Relaxed structures: Sc4InN5

One point defect at a time was put into Sc4InN5: N vacancy (site 1 of 3); In-on-Sc antisite (site 2 of 2). The perfect cell has 30 atoms. Its lattice was held, and the atoms relaxed.

A neutral N vacancy (site 1 of 3) in Sc4InN5 (R-3m), 30-atom cell, relaxed in PBEsol (Quantum ESPRESSO):
29
Lattice="4.7911 -2.7662 0 4.7911 2.7662 0 -1.597 0.9221 12.9332" pbc="T T T"
In 0.039 -0.022 0.01
In 3.158 -0.021 0.011
In 6.388 0.041 0.011
N 3.209 -1.853 1.369
N 1.598 0.94 1.369
N 4.776 0.912 1.369
Sc 4.791 -0.921 2.631
Sc 3.193 1.843 2.631
Sc 1.598 -0.923 2.655
N 0.004 -0.003 3.9
N 3.189 -0.003 3.898
N 6.389 0.006 3.898
Sc 3.199 -1.847 5.189
Sc 1.593 0.922 5.189
Sc 4.79 0.925 5.189
N 1.603 -0.925 6.486
N 4.79 -0.916 6.482
N 3.188 1.842 6.482
Sc 3.194 0.001 7.704
Sc 6.388 -0.001 7.704
Sc 0 0 7.755
N 3.2 -1.847 9.076
N 1.589 0.917 9.078
N 4.792 0.932 9.078
Sc 1.683 -0.972 10.262
Sc 4.791 -0.822 10.26
Sc 3.108 1.794 10.26
N 3.193 -0.001 11.545
N 6.388 0.001 11.545

A neutral In-on-Sc antisite (site 2 of 2) in Sc4InN5 (R-3m), 30-atom cell, relaxed in PBEsol (Quantum ESPRESSO):
30
Lattice="4.7911 -2.7662 0 4.7911 2.7662 0 -1.597 0.9221 12.9332" pbc="T T T"
In 0 0 0.005
In 3.194 0 0.006
In 6.388 0 0.006
N 3.194 -1.844 1.377
N 1.596 0.92 1.377
N 4.793 0.924 1.377
Sc 1.6 -0.924 2.606
Sc 4.791 -0.919 2.606
Sc 3.191 1.843 2.606
N 0 0 3.907
N 3.195 0 3.882
N 6.388 0 3.882
Sc 3.192 -1.843 5.172
Sc 1.599 0.923 5.172
Sc 4.791 0.92 5.172
N 1.653 -0.955 6.429
N 4.791 -0.857 6.43
N 3.138 1.812 6.43
In 0 0 7.749
Sc 3.194 0 7.75
Sc 6.388 0 7.75
N 3.138 -1.811 9.071
N 4.791 0.857 9.07
N 1.654 0.955 9.07
Sc 1.601 -0.924 10.334
Sc 4.791 -0.918 10.334
Sc 3.19 1.842 10.334
N 0 0 11.548
N 3.194 0 11.573
N 6.388 0 11.573
